Relaxed structures: Ni2AuSn4

Hydrostatic pressure was applied to Ni2AuSn4. The atoms and the lattice relaxed at each pressure.

Ni2AuSn4 (R-3m), at 4 GPa, relaxed in r2SCAN (VASP):
{"group": "R-3m", "cell": {"a": 4.188, "c": 26.318}, "sites": [["Au", "3a", 0, 0, 0], ["Ni", "6c", 0, 0, 0.0996], ["Sn", "6c", 0, 0, 0.2004], ["Sn", "6c", 0, 0, 0.3893]]}

Ni2AuSn4 (R-3m), at 4 GPa, relaxed in PBEsol (VASP):
{"group": "R-3m", "cell": {"a": 4.167, "c": 26.181}, "sites": [["Au", "3a", 0, 0, 0], ["Ni", "6c", 0, 0, 0.0994], ["Sn", "6c", 0, 0, 0.2005], ["Sn", "6c", 0, 0, 0.3887]]}

Ni2AuSn4 (R-3m), at 8 GPa, relaxed in r2SCAN (VASP):
{"group": "R-3m", "cell": {"a": 4.145, "c": 26.071}, "sites": [["Au", "3a", 0, 0, 0], ["Ni", "6c", 0, 0, 0.0996], ["Sn", "6c", 0, 0, 0.2004], ["Sn", "6c", 0, 0, 0.3892]]}

Ni2AuSn4 (R-3m), at 8 GPa, relaxed in PBEsol (VASP):
{"group": "R-3m", "cell": {"a": 4.124, "c": 25.939}, "sites": [["Au", "3a", 0, 0, 0], ["Ni", "6c", 0, 0, 0.0994], ["Sn", "6c", 0, 0, 0.2005], ["Sn", "6c", 0, 0, 0.3887]]}

Ni2AuSn4 (R-3m), at 16 GPa, relaxed in r2SCAN (VASP):
{"group": "R-3m", "cell": {"a": 4.074, "c": 25.665}, "sites": [["Au", "3a", 0, 0, 0], ["Ni", "6c", 0, 0, 0.0997], ["Sn", "6c", 0, 0, 0.2004], ["Sn", "6c", 0, 0, 0.3891]]}

Ni2AuSn4 (R-3m), at 16 GPa, relaxed in PBEsol (VASP):
{"group": "R-3m", "cell": {"a": 4.054, "c": 25.543}, "sites": [["Au", "3a", 0, 0, 0], ["Ni", "6c", 0, 0, 0.0995], ["Sn", "6c", 0, 0, 0.2004], ["Sn", "6c", 0, 0, 0.3886]]}
